Relaxed structures: Ni

In pure Ni, one Ni atom in 36 was replaced by Mn, Zn or Pd. All runs used one cell of 36 atoms, in which the atoms and the lattice relaxed.

Mn substituting for Ni in Ni (P63/mmc), 1 in 36, spin-polarized, relaxed in r2SCAN:
{"group": "P-6m2", "cell": {"a": 7.36, "c": 8.127}, "sites": [["Mn", "1a", 0, 0, 0], ["Ni", "1b", 0, 0, 0.5], ["Ni", "1c", "1/3", "2/3", 0], ["Ni", "1d", "1/3", "2/3", 0.5], ["Ni", "1e", "2/3", "1/3", 0], ["Ni", "1f", "2/3", "1/3", 0.5], ["Ni", "6l", 0.0004, 0.3344, 0], ["Ni", "6m", 0.3338, 0.0003, 0.5], ["Ni", "6n", 0.1113, 0.5557, 0.2499], ["Ni", "6n", 0.1129, 0.2257, 0.2513], ["Ni", "6n", 0.4451, 0.2225, 0.2499]]}

Mn substituting for Ni in Ni (P63/mmc), 1 in 36, spin-polarized, relaxed in PBEsol:
{"group": "P-6m2", "cell": {"a": 7.356, "c": 8.037}, "sites": [["Mn", "1a", 0, 0, 0], ["Ni", "1b", 0, 0, 0.5], ["Ni", "1c", "1/3", "2/3", 0], ["Ni", "1d", "1/3", "2/3", 0.5], ["Ni", "1e", "2/3", "1/3", 0], ["Ni", "1f", "2/3", "1/3", 0.5], ["Ni", "6l", 0.3333, 0, 0], ["Ni", "6m", 0.3341, 0.0004, 0.5], ["Ni", "6n", 0.1111, 0.5556, 0.2499], ["Ni", "6n", 0.112, 0.224, 0.2509], ["Ni", "6n", 0.4443, 0.2221, 0.2497]]}

Zn substituting for Ni in Ni (P63/mmc), 1 in 36, spin-polarized, relaxed in r2SCAN:
{"group": "P-6m2", "cell": {"a": 7.352, "c": 8.127}, "sites": [["Ni", "1b", 0, 0, 0.5], ["Ni", "1c", "1/3", "2/3", 0], ["Ni", "1d", "1/3", "2/3", 0.5], ["Ni", "1e", "2/3", "1/3", 0], ["Ni", "1f", "2/3", "1/3", 0.5], ["Ni", "6l", 0.3347, 0, 0], ["Ni", "6m", 0.3333, 0, 0.5], ["Ni", "6n", 0.1113, 0.5557, 0.2498], ["Ni", "6n", 0.1126, 0.2251, 0.2513], ["Ni", "6n", 0.4452, 0.2226, 0.2503], ["Zn", "1a", 0, 0, 0]]}

Zn substituting for Ni in Ni (P63/mmc), 1 in 36, spin-polarized, relaxed in PBEsol:
{"group": "P-6m2", "cell": {"a": 7.353, "c": 8.047}, "sites": [["Ni", "1b", 0, 0, 0.5], ["Ni", "1c", "1/3", "2/3", 0], ["Ni", "1d", "1/3", "2/3", 0.5], ["Ni", "1e", "2/3", "1/3", 0], ["Ni", "1f", "2/3", "1/3", 0.5], ["Ni", "6l", 0.335, 0.0002, 0], ["Ni", "6m", 0.3339, 0.0005, 0.5], ["Ni", "6n", 0.1112, 0.5556, 0.2501], ["Ni", "6n", 0.1123, 0.2246, 0.252], ["Ni", "6n", 0.4444, 0.2222, 0.2498], ["Zn", "1a", 0, 0, 0]]}

Pd substituting for Ni in Ni (P63/mmc), 1 in 36, spin-polarized, relaxed in r2SCAN:
{"group": "P-6m2", "cell": {"a": 7.36, "c": 8.194}, "sites": [["Ni", "1b", 0, 0, 0.5], ["Ni", "1c", "1/3", "2/3", 0], ["Ni", "1d", "1/3", "2/3", 0.5], ["Ni", "1e", "2/3", "1/3", 0], ["Ni", "1f", "2/3", "1/3", 0.5], ["Ni", "6l", 0.0004, 0.34, 0], ["Ni", "6m", 0.3342, 0.0007, 0.5], ["Ni", "6n", 0.1109, 0.5554, 0.2506], ["Ni", "6n", 0.113, 0.2259, 0.2554], ["Ni", "6n", 0.4438, 0.2219, 0.2499], ["Pd", "1a", 0, 0, 0]]}

Pd substituting for Ni in Ni (P63/mmc), 1 in 36, spin-polarized, relaxed in PBEsol:
{"group": "P-6m2", "cell": {"a": 7.372, "c": 8.071}, "sites": [["Ni", "1b", 0, 0, 0.5], ["Ni", "1c", "1/3", "2/3", 0], ["Ni", "1d", "1/3", "2/3", 0.5], ["Ni", "1e", "2/3", "1/3", 0], ["Ni", "1f", "2/3", "1/3", 0.5], ["Ni", "6l", 0.0005, 0.3388, 0], ["Ni", "6m", 0.3347, 0.0009, 0.5], ["Ni", "6n", 0.1114, 0.5557, 0.2508], ["Ni", "6n", 0.113, 0.226, 0.2551], ["Ni", "6n", 0.4444, 0.2222, 0.2497], ["Pd", "1a", 0, 0, 0]]}
